Relaxed structures: Hg2Zn3Se4Te

Hydrostatic pressure was applied to Hg2Zn3Se4Te. The atoms and the lattice relaxed at each pressure.

Hg2Zn3Se4Te (R3m), relaxed in PBEsol (VASP):
{"group": "R3m", "cell": {"a": 4.186, "c": 51.593}, "sites": [["Hg", "3a", 0, 0, 0.2006], ["Hg", "3a", 0, 0, 0.7961], ["Se", "3a", 0, 0, 0.1497], ["Se", "3a", 0, 0, 0.3505], ["Se", "3a", 0, 0, 0.5539], ["Se", "3a", 0, 0, 0.7449], ["Te", "3a", 0, 0, 0.9523], ["Zn", "3a", 0, 0, 0.0032], ["Zn", "3a", 0, 0, 0.398], ["Zn", "3a", 0, 0, 0.6008]]}

Hg2Zn3Se4Te (R3m), relaxed in SOGGA (VASP):
{"group": "R3m", "cell": {"a": 4.169, "c": 51.371}, "sites": [["Hg", "3a", 0, 0, 0.2039], ["Hg", "3a", 0, 0, 0.7994], ["Se", "3a", 0, 0, 0.2551], ["Se", "3a", 0, 0, 0.4462], ["Se", "3a", 0, 0, 0.6495], ["Se", "3a", 0, 0, 0.8503], ["Te", "3a", 0, 0, 0.0476], ["Zn", "3a", 0, 0, 0.3992], ["Zn", "3a", 0, 0, 0.602], ["Zn", "3a", 0, 0, 0.9967]]}

Hg2Zn3Se4Te (R3m), at 2 GPa, relaxed in HSE06 (VASP):
{"group": "R3m", "cell": {"a": 4.175, "c": 51.465}, "sites": [["Hg", "3a", 0, 0, 0.2005], ["Hg", "3a", 0, 0, 0.7962], ["Se", "3a", 0, 0, 0.1496], ["Se", "3a", 0, 0, 0.3506], ["Se", "3a", 0, 0, 0.5535], ["Se", "3a", 0, 0, 0.7452], ["Te", "3a", 0, 0, 0.9523], ["Zn", "3a", 0, 0, 0.0033], ["Zn", "3a", 0, 0, 0.3982], ["Zn", "3a", 0, 0, 0.6007]]}

Hg2Zn3Se4Te (R3m), at 2 GPa, relaxed in PBEsol (VASP):
{"group": "R3m", "cell": {"a": 4.136, "c": 51.107}, "sites": [["Hg", "3a", 0, 0, 0.2042], ["Hg", "3a", 0, 0, 0.7996], ["Se", "3a", 0, 0, 0.2553], ["Se", "3a", 0, 0, 0.4459], ["Se", "3a", 0, 0, 0.6495], ["Se", "3a", 0, 0, 0.8503], ["Te", "3a", 0, 0, 0.0474], ["Zn", "3a", 0, 0, 0.399], ["Zn", "3a", 0, 0, 0.602], ["Zn", "3a", 0, 0, 0.9966]]}

Hg2Zn3Se4Te (R3m), at 2 GPa, relaxed in SOGGA (VASP):
{"group": "R3m", "cell": {"a": 4.12, "c": 50.905}, "sites": [["Hg", "3a", 0, 0, 0.2043], ["Hg", "3a", 0, 0, 0.7996], ["Se", "3a", 0, 0, 0.2553], ["Se", "3a", 0, 0, 0.446], ["Se", "3a", 0, 0, 0.6495], ["Se", "3a", 0, 0, 0.8503], ["Te", "3a", 0, 0, 0.0474], ["Zn", "3a", 0, 0, 0.3991], ["Zn", "3a", 0, 0, 0.602], ["Zn", "3a", 0, 0, 0.9965]]}

Hg2Zn3Se4Te (R3m), at 4 GPa, relaxed in HSE06 (VASP):
{"group": "R3m", "cell": {"a": 4.131, "c": 51.029}, "sites": [["Hg", "3a", 0, 0, 0.204], ["Hg", "3a", 0, 0, 0.7996], ["Se", "3a", 0, 0, 0.255], ["Se", "3a", 0, 0, 0.4463], ["Se", "3a", 0, 0, 0.6494], ["Se", "3a", 0, 0, 0.8504], ["Te", "3a", 0, 0, 0.0475], ["Zn", "3a", 0, 0, 0.3992], ["Zn", "3a", 0, 0, 0.6018], ["Zn", "3a", 0, 0, 0.9966]]}

Hg2Zn3Se4Te (R3m), at 4 GPa, relaxed in PBEsol (VASP):
{"group": "R3m", "cell": {"a": 4.092, "c": 50.697}, "sites": [["Hg", "3a", 0, 0, 0.2045], ["Hg", "3a", 0, 0, 0.7997], ["Se", "3a", 0, 0, 0.2555], ["Se", "3a", 0, 0, 0.4458], ["Se", "3a", 0, 0, 0.6495], ["Se", "3a", 0, 0, 0.8503], ["Te", "3a", 0, 0, 0.0472], ["Zn", "3a", 0, 0, 0.3989], ["Zn", "3a", 0, 0, 0.602], ["Zn", "3a", 0, 0, 0.9965]]}

Hg2Zn3Se4Te (R3m), at 4 GPa, relaxed in SOGGA (VASP):
{"group": "R3m", "cell": {"a": 4.077, "c": 50.518}, "sites": [["Hg", "3a", 0, 0, 0.2003], ["Hg", "3a", 0, 0, 0.7954], ["Se", "3a", 0, 0, 0.1497], ["Se", "3a", 0, 0, 0.3505], ["Se", "3a", 0, 0, 0.5542], ["Se", "3a", 0, 0, 0.7445], ["Te", "3a", 0, 0, 0.9529], ["Zn", "3a", 0, 0, 0.0036], ["Zn", "3a", 0, 0, 0.398], ["Zn", "3a", 0, 0, 0.6011]]}

Hg2Zn3Se4Te (R3m), at 6 GPa, relaxed in HSE06 (VASP):
{"group": "R3m", "cell": {"a": 4.091, "c": 50.658}, "sites": [["Hg", "3a", 0, 0, 0.2003], ["Hg", "3a", 0, 0, 0.7957], ["Se", "3a", 0, 0, 0.1496], ["Se", "3a", 0, 0, 0.3506], ["Se", "3a", 0, 0, 0.5538], ["Se", "3a", 0, 0, 0.7448], ["Te", "3a", 0, 0, 0.9527], ["Zn", "3a", 0, 0, 0.0036], ["Zn", "3a", 0, 0, 0.3981], ["Zn", "3a", 0, 0, 0.6008]]}

Hg2Zn3Se4Te (R3m), at 6 GPa, relaxed in PBEsol (VASP):
{"group": "R3m", "cell": {"a": 4.053, "c": 50.359}, "sites": [["Hg", "3a", 0, 0, 0.2048], ["Hg", "3a", 0, 0, 0.7998], ["Se", "3a", 0, 0, 0.2557], ["Se", "3a", 0, 0, 0.4456], ["Se", "3a", 0, 0, 0.6495], ["Se", "3a", 0, 0, 0.8503], ["Te", "3a", 0, 0, 0.047], ["Zn", "3a", 0, 0, 0.3988], ["Zn", "3a", 0, 0, 0.6021], ["Zn", "3a", 0, 0, 0.9964]]}

Hg2Zn3Se4Te (R3m), at 6 GPa, relaxed in SOGGA (VASP):
{"group": "R3m", "cell": {"a": 4.038, "c": 50.195}, "sites": [["Hg", "3a", 0, 0, 0.2002], ["Hg", "3a", 0, 0, 0.7951], ["Se", "3a", 0, 0, 0.1497], ["Se", "3a", 0, 0, 0.3505], ["Se", "3a", 0, 0, 0.5544], ["Se", "3a", 0, 0, 0.7443], ["Te", "3a", 0, 0, 0.9531], ["Zn", "3a", 0, 0, 0.0037], ["Zn", "3a", 0, 0, 0.398], ["Zn", "3a", 0, 0, 0.6011]]}
